La4Ru2MnFeSi4 (I-42m)

La4Ru2MnFeSi4 was derived from La2RuFeSi2 (P-4m2; itself made from LaFeSi by substitution) by replacing 50% of the Fe by Mn in an ordered pattern.

How was it computed?
The geometry is from PBE (Quantum ESPRESSO, 40 Ry cutoff) under symmetry constraints. Values from the machine-learned potential MACE-MPA-0 follow a separate relaxation.

Computing times, on virtual CPUs of a shared server
Method | k-points | One run
PBE (Quantum ESPRESSO) | 6×6×6 | 5 min on 16 CPUs
MACE-MPA-0 | n/a | under 1 s on 1 CPU
One run is the wall time to compute the 12-atom cell from scratch, at fixed geometry with those k-points, plus any analysis of its bands, orbitals and charges, which differs between methods.

The density of states is a broadened average over interpolated bands, and can be 20% or more from the value at the Fermi level itself. The formation energy's elemental references include antiferromagnetic fcc Mn. The spins were started parallel, and another order may lie lower.

What does the calculation predict?
Property | PBE | MACE-MPA-0
Formation energy (eV/atom) | −0.642 | −0.665
Spin moment per atom (μB) | 0.20 | n/a
Volume per atom (Å³) | 21.07 | 21.08
Bulk modulus (GPa) | n/a | 45
Density of states within 0.4 eV of E_F (states/eV per atom) | 0.83 | n/a

It has no band gap in PBE.

What is known of its stability?
At 0 K, MACE-MPA-0 finds no imaginary vibration in a supercell of 48 atoms. Its PBE energy of mixing from La2RuFeSi2 and La2RuMnSi2 in the P-4m2 structure is +3 meV/atom.

Where are the atoms?
The crystal is tetragonal (I-42m). Its primitive cell in extended XYZ format, in Å:
12
Lattice="-4.1648 4.1648 0 -4.1648 -4.1648 0 4.1648 0 7.2885" pbc="T T T"
Si -6.247 -0.065 1.224
Si -2.082 0.065 1.224
Si 0.065 2.082 6.065
Si -0.065 -2.082 6.065
Mn -2.082 -2.082 0
Fe -2.082 2.082 0
Ru 0 0 0
Ru -4.165 0 0
La 2.082 -0.005 4.986
La -2.082 0.005 4.986
La -4.16 -2.082 2.303
La -4.17 2.082 2.303